Relaxed structures: Cs2S

One point defect at a time was put into Cs2S: Cs vacancy (4-fold site); Kr interstitial. The perfect cell has 48 atoms. Its lattice was held, and the atoms relaxed.

Cs2S (Pnma), relaxed in r2SCAN:
{"group": "Pnma", "cell": {"a": 8.634, "b": 5.4, "c": 10.476}, "sites": [["Cs", "4c", 0.0236, 0.25, 0.172], ["Cs", "4c", 0.1459, 0.25, 0.5747], ["S", "4c", 0.2441, 0.25, 0.8907]]}

A neutral Cs vacancy (4-fold site) in Cs2S (Pnma), 48-atom cell, relaxed in r2SCAN:
47
Lattice="-8.6343 0 -10.4762 8.6343 0 -10.4762 8.6343 -10.8008 0" pbc="T T T"
Cs -0.223 -1.394 -19.162
Cs 4.112 -6.737 -17.504
S 6.439 -4.021 -16.904
S 6.352 -9.451 -16.815
Cs 1.315 -4.084 -16.558
Cs 9.804 -9.451 -16.421
Cs 7.426 -6.695 -14.988
Cs -1.208 -1.405 -14.988
S 2.258 -1.367 -14.638
S 2.232 -6.746 -14.48
Cs 13.16 -9.451 -13.882
Cs 4.536 -4.049 -13.903
Cs 4.623 -9.451 -13.82
Cs 0.268 -4.159 -12.284
Cs 8.902 -3.941 -12.284
Cs 8.601 -9.451 -12.122
S 6.589 -6.64 -11.742
S -2.046 -1.46 -11.742
S -2.174 -6.774 -11.629
S 6.461 -1.327 -11.629
Cs 11.584 -6.752 -11.268
Cs 2.95 -1.349 -11.268
Cs 3.224 -6.919 -11.151
Cs -5.411 -1.182 -11.151
Cs 14.215 -9.451 -9.672
Cs 5.59 -4.053 -9.725
Cs -3.045 -4.047 -9.725
S 2.14 -4.102 -9.37
S 10.775 -3.998 -9.37
S 10.746 -9.451 -9.29
S 1.911 -9.451 -9.233
Cs 8.18 -7.005 -8.68
Cs -0.223 -6.706 -8.686
Cs -0.454 -1.095 -8.68
Cs 4.165 -6.982 -7.164
Cs -4.47 -1.119 -7.164
Cs 4.112 -1.364 -7.028
S 6.439 -4.08 -6.428
S 6.54 -9.451 -6.314
Cs 1.315 -4.017 -6.081
Cs 10.001 -9.451 -5.939
Cs 7.372 -6.729 -4.446
Cs -1.263 -1.372 -4.446
S 2.258 -6.733 -4.162
S 2.232 -1.354 -4.004
Cs 4.536 -4.052 -3.427
Cs 8.816 -9.451 -1.794

A neutral Cs vacancy (4-fold site) in Cs2S (Pnma), 48-atom cell, relaxed in PBEsol:
47
Lattice="-8.5044 0 -10.2824 8.5044 0 -10.2824 8.5044 -10.5739 0" pbc="T T T"
Cs -0.226 -1.36 -18.822
Cs 4.047 -6.591 -17.161
S 6.346 -3.933 -16.603
S 6.263 -9.252 -16.521
Cs 1.278 -3.998 -16.247
Cs 9.645 -9.252 -16.114
Cs 7.33 -6.553 -14.716
Cs -1.174 -1.377 -14.716
S 2.22 -1.34 -14.356
S 2.202 -6.605 -14.205
Cs 4.478 -3.963 -13.662
Cs 4.556 -9.252 -13.59
Cs 12.969 -9.252 -13.638
Cs 0.27 -4.072 -12.038
Cs 8.775 -3.858 -12.038
Cs 8.468 -9.252 -11.891
S 6.486 -6.492 -11.538
S -2.018 -1.439 -11.538
S -2.141 -6.636 -11.425
S 6.363 -1.294 -11.425
Cs 11.424 -6.609 -11.055
Cs 2.919 -1.322 -11.055
Cs 3.19 -6.777 -10.941
Cs -5.314 -1.154 -10.941
Cs -3.014 -3.968 -9.551
Cs 5.491 -3.963 -9.551
Cs 13.972 -9.252 -9.498
S 2.113 -4.021 -9.183
S 10.618 -3.91 -9.183
S 1.888 -9.252 -9.052
S 10.567 -9.252 -9.116
Cs 8.043 -6.854 -8.529
Cs -0.226 -6.57 -8.54
Cs -0.461 -1.076 -8.529
Cs 4.096 -6.829 -7.011
Cs -4.409 -1.102 -7.011
Cs 4.047 -1.34 -6.878
S 6.346 -3.997 -6.321
S 6.445 -9.252 -6.2
Cs 1.278 -3.933 -5.964
Cs 9.833 -9.252 -5.829
Cs 7.283 -6.587 -4.365
Cs -1.221 -1.343 -4.365
S 2.22 -6.591 -4.074
S 2.202 -1.325 -3.922
Cs 4.478 -3.967 -3.379
Cs 8.687 -9.252 -1.745

A neutral Kr interstitial in Cs2S (Pnma), 48-atom cell, relaxed in r2SCAN:
49
Lattice="-8.6343 0 -10.4762 8.6343 0 -10.4762 8.6343 -10.8008 0" pbc="T T T"
Cs -0.234 -1.197 -19.137
Cs 4.267 -6.929 -17.696
S 6.568 -9.511 -16.932
Cs 1.504 -3.995 -16.733
Cs 10.069 -9.362 -16.521
Cs 7.336 -6.708 -15.064
S 2.547 -6.825 -14.832
Cs -1.025 -1.371 -14.822
S 2.547 -1.166 -14.832
Cs 4.63 -3.995 -14.123
Cs 4.633 -9.503 -13.962
Kr 0.985 -3.995 -13.263
Cs 8.792 -3.995 -12.577
Cs 8.804 -9.378 -12.331
S 6.55 -6.739 -11.785
S 6.55 -1.251 -11.785
S -2.211 -6.711 -11.471
S -2.211 -1.279 -11.471
Cs 11.529 -6.72 -11.368
Cs 3.055 -6.586 -11.391
Cs 3.055 -1.404 -11.391
Cs -5.74 -1.27 -11.368
Cs -0.398 -3.995 -10.283
Cs 14.112 -9.546 -9.79
Cs 5.477 -9.246 -9.79
Cs 6.03 -3.995 -9.764
Cs -3.769 -3.995 -9.718
S 10.263 -3.995 -9.593
S 2.099 -9.387 -9.442
S 10.734 -9.404 -9.442
S 2.666 -3.995 -9.132
Cs 8.4 -6.793 -8.661
Cs -0.316 -7.17 -8.522
Cs -0.316 -0.821 -8.522
Cs -4.367 -1.061 -7.22
Cs 4.242 -6.488 -7.036
Cs 4.242 -1.502 -7.036
S -2.192 -3.995 -6.738
S 6.568 -9.28 -6.455
S 6.653 -3.995 -6.294
Cs 1.23 -3.995 -6.1
Cs 10.069 -9.429 -6.045
Cs -1.298 -1.282 -4.588
Cs 7.609 -6.619 -4.346
S 2.185 -6.645 -4.162
S 2.185 -1.345 -4.162
Cs 4.633 -9.289 -3.486
Cs 4.618 -3.995 -3.434
Cs 8.804 -9.413 -1.855

A neutral Kr interstitial in Cs2S (Pnma), 48-atom cell, relaxed in PBEsol:
49
Lattice="-8.5044 0 -10.2824 8.5044 0 -10.2824 8.5044 -10.5739 0" pbc="T T T"
Cs -0.242 -1.173 -18.809
Cs 4.202 -6.788 -17.351
S 6.47 -9.314 -16.629
Cs 1.462 -3.911 -16.428
Cs 9.896 -9.169 -16.213
Cs 7.251 -6.568 -14.789
S 2.505 -6.679 -14.548
Cs -0.998 -1.344 -14.548
S 2.505 -1.143 -14.548
Cs 4.576 -3.911 -13.884
Cs 4.568 -9.304 -13.723
Kr 1.01 -3.911 -13.008
Cs 8.664 -3.911 -12.336
Cs 8.676 -9.178 -12.085
S 6.447 -6.6 -11.578
S 6.447 -1.223 -11.578
S -2.179 -6.569 -11.266
S -2.179 -1.253 -11.266
Cs 11.38 -6.577 -11.152
Cs 3.024 -6.454 -11.172
Cs 3.024 -1.369 -11.172
Cs -5.629 -1.245 -11.152
Cs -0.395 -3.911 -10.098
Cs 13.884 -9.341 -9.611
Cs 5.379 -9.055 -9.611
Cs 5.918 -3.911 -9.591
Cs -3.708 -3.911 -9.529
S 10.112 -3.911 -9.416
S 2.068 -9.194 -9.254
S 10.572 -9.203 -9.254
S 2.625 -3.911 -8.955
Cs 8.263 -6.65 -8.526
Cs -0.329 -7.03 -8.374
Cs -0.329 -0.792 -8.374
Cs -4.303 -1.035 -7.068
Cs 4.167 -6.35 -6.89
Cs 4.167 -1.473 -6.89
S -2.156 -3.911 -6.614
S 6.47 -9.082 -6.347
S 6.549 -3.911 -6.187
Cs 1.198 -3.911 -5.987
Cs 9.896 -9.227 -5.93
Cs -1.254 -1.255 -4.506
Cs 7.506 -6.479 -4.265
S 2.151 -6.507 -4.075
S 2.151 -1.316 -4.075
Cs 4.568 -9.092 -3.441
Cs 4.549 -3.911 -3.376
Cs 8.676 -9.219 -1.802
